Relaxed structures: Gd2O3

A uniaxial stress strained Gd2O3 along [1-100]. Positive strain is tensile. The atoms and the rest of the lattice relaxed, so that the only stress is the imposed one.

Gd2O3 (P-3m1), -1.5% uniaxial strain along [1-100], spin-polarized, relaxed in PBEsol:
{"group": "C2/m", "cell": {"a": 6.316, "b": 3.739, "c": 5.856, "beta": 90.74}, "sites": [["Gd", "4i", 0.1708, 0.5, 0.7523], ["O", "2a", 0, 0, 0], ["O", "4i", 0.168, 0.5, 0.3549]]}

Gd2O3 (P-3m1), -1.5% uniaxial strain along [1-100], spin-polarized, relaxed in r2SCAN:
{"group": "C2/m", "cell": {"a": 6.357, "b": 3.764, "c": 5.923, "beta": 90.77}, "sites": [["Gd", "4i", 0.1709, 0.5, 0.7518], ["O", "2a", 0, 0, 0], ["O", "4i", 0.168, 0.5, 0.3548]]}

Gd2O3 (P-3m1), -3% uniaxial strain along [1-100], spin-polarized, relaxed in PBEsol:
{"group": "C2/m", "cell": {"a": 6.22, "b": 3.776, "c": 5.882, "beta": 91.38}, "sites": [["Gd", "4i", 0.1744, 0.5, 0.7519], ["O", "2a", 0, 0, 0], ["O", "4i", 0.1699, 0.5, 0.3554]]}

Gd2O3 (P-3m1), -3% uniaxial strain along [1-100], spin-polarized, relaxed in r2SCAN:
{"group": "C2/m", "cell": {"a": 6.26, "b": 3.801, "c": 5.95, "beta": 91.43}, "sites": [["Gd", "4i", 0.1747, 0.5, 0.7514], ["O", "2a", 0, 0, 0], ["O", "4i", 0.1698, 0.5, 0.3552]]}

Gd2O3 (P-3m1), -4.5% uniaxial strain along [1-100], spin-polarized, relaxed in PBEsol:
{"group": "C2/m", "cell": {"a": 6.124, "b": 3.812, "c": 5.914, "beta": 91.9}, "sites": [["Gd", "4i", 0.1775, 0.5, 0.7513], ["O", "2a", 0, 0, 0], ["O", "4i", 0.1722, 0.5, 0.3561]]}

Gd2O3 (P-3m1), -4.5% uniaxial strain along [1-100], spin-polarized, relaxed in r2SCAN:
{"group": "C2/m", "cell": {"a": 6.164, "b": 3.838, "c": 5.981, "beta": 91.98}, "sites": [["Gd", "4i", 0.1779, 0.5, 0.7508], ["O", "2a", 0, 0, 0], ["O", "4i", 0.172, 0.5, 0.3558]]}

Gd2O3 (P-3m1), -4.5% uniaxial strain along [1-100], other dimensions held, spin-polarized, relaxed in PBEsol:
{"group": "C2/m", "cell": {"a": 6.124, "b": 3.702, "c": 5.835, "beta": 90.0}, "sites": [["Gd", "4i", 0.1709, 0.5, 0.7543], ["O", "2a", 0, 0, 0], ["O", "4i", 0.1703, 0.5, 0.3567]]}

Gd2O3 (P-3m1), -4.5% uniaxial strain along [1-100], other dimensions held, spin-polarized, relaxed in r2SCAN:
{"group": "C2/m", "cell": {"a": 6.164, "b": 3.726, "c": 5.902, "beta": 90.0}, "sites": [["Gd", "4i", 0.171, 0.5, 0.7537], ["O", "2a", 0, 0, 0], ["O", "4i", 0.1702, 0.5, 0.3564]]}
